Relaxed structures: CrCl3

In CrCl3, one Cr atom in 8 was replaced by Mn or Co. All runs used one cell of 32 atoms, in which the atoms and the lattice relaxed.

Mn substituting for Cr in CrCl3 (R-3), 1 in 8, spin-polarized, relaxed in rVV10:
{"group": "R3", "cell": {"a": 11.95, "c": 17.135}, "sites": [["Cl", "9b", 0, 0.824, 0.0789], ["Cl", "9b", 0.0006, 0.3248, 0.0791], ["Cl", "9b", 0.0075, 0.1641, 0.5896], ["Cl", "9b", 0.0075, 0.8439, 0.744], ["Cl", "9b", 0.0093, 0.6672, 0.5874], ["Cl", "9b", 0.1573, 0.4901, 0.5875], ["Cl", "9b", 0.1662, 0.0086, 0.2545], ["Cl", "9b", 0.167, 0.1582, 0.4123], ["Cr", "3a", 0, 0, 0.3336], ["Cr", "9b", 0.0007, 0.5002, 0.3335], ["Cr", "9b", 0.1666, 0.8332, 0.9998], ["Mn", "3a", 0, 0, 0.6668]]}

Co substituting for Cr in CrCl3 (R-3), 1 in 8, spin-polarized, relaxed in rVV10:
{"group": "R3", "cell": {"a": 11.924, "c": 17.128}, "sites": [["Cl", "9b", 0.0008, 0.3253, 0.0792], ["Cl", "9b", 0.0068, 0.1609, 0.5908], ["Cl", "9b", 0.0072, 0.8465, 0.7431], ["Cl", "9b", 0.0094, 0.6675, 0.5871], ["Cl", "9b", 0.1569, 0.4892, 0.5875], ["Cl", "9b", 0.1569, 0.6672, 0.7456], ["Cl", "9b", 0.1662, 0.0083, 0.2543], ["Cl", "9b", 0.167, 0.1586, 0.4123], ["Co", "3a", 0, 0, 0.6669], ["Cr", "3a", 0, 0, 0.3335], ["Cr", "9b", 0.0022, 0.5008, 0.3335], ["Cr", "9b", 0.1666, 0.8331, 0.9997]]}
